Crystal record: HfW3C2N2 (C2/m)

HfW3C2N2 was modelled from HfMo3C2N2 (C2/m; itself made from MoN by substitution) by replacing Mo by W.

Our DFT code relaxed the cell in r2SCAN, with our DFT code's soft PAW datasets, plane waves to 500 eV, Gaussian smearing of 0.1 eV. A copy was also relaxed with the hybrid HSE06 (our DFT code), PBEsol (our DFT code) and the machine-learned potential PET-OMat-S.

Computing times, on virtual CPUs of a shared Intel Xeon server
Method | k-points | One run
r2SCAN (our DFT code) | 12×8×12 | 5 min on 2 CPUs
r2SCAN (VASP) | 12×8×12 | not given
PBEsol (our DFT code) | 12×8×12 | 2.8 min on 2 CPUs
r2SCAN (our DFT code, second run) | 12×8×12 | 4.6 min on 4 CPUs
MS-PBEl (VASP) | 12×8×12 | not given
HSE06 (our DFT code) | 10×7×10 | 2.3 min on 8 CPUs
HISS (our DFT code) | 10×7×10 | 2.7 min on 8 CPUs
PET-OMat-S | n/a | under 1 s on 1 CPU
One run is the wall time to compute the 8-atom cell from scratch, at fixed geometry with those k-points, plus any analysis of its bands, orbitals and charges, which differs between methods.

The formation energy's elemental references include diamond-cubic C. HSE06 tends to make a metal's bands too wide and its moments too large, so a GGA is often nearer to measurement. The density of states is a broadened average over interpolated bands, and can be 20% or more from the value at the Fermi level itself.

Monoclinic, C2/m (No. 12), with a = 12.526 Å, b = 2.965 Å, c = 5.086 Å, β = 113.8°
C 4i (0.1265, 0, 0.779)
N 4i (0.6303, 0, 0.298)
W 4i (0.2514, 0, 0.227), 2d (0, 1/2, 1/2)
Hf 2a (0, 0, 0)

At 0 K, PET-OMat-S finds no imaginary vibration in a supercell of 32 atoms.

Property | r2SCAN | HSE06 | PBEsol | PET-OMat-S
Formation energy (eV/atom) | −0.410 | −0.322 | −0.456 | −0.358
Volume per atom (Å³) | 10.80 | 10.69 | 10.59 | 10.99
Bulk modulus (GPa) | n/a | n/a | n/a | 309
Density of states at E_F (states/eV per atom) | 0.20 | 0.12 | 0.24 | n/a

It has no band gap in r2SCAN, and the states at the Fermi level are mainly W d. It has none in HSE06 or HISS either.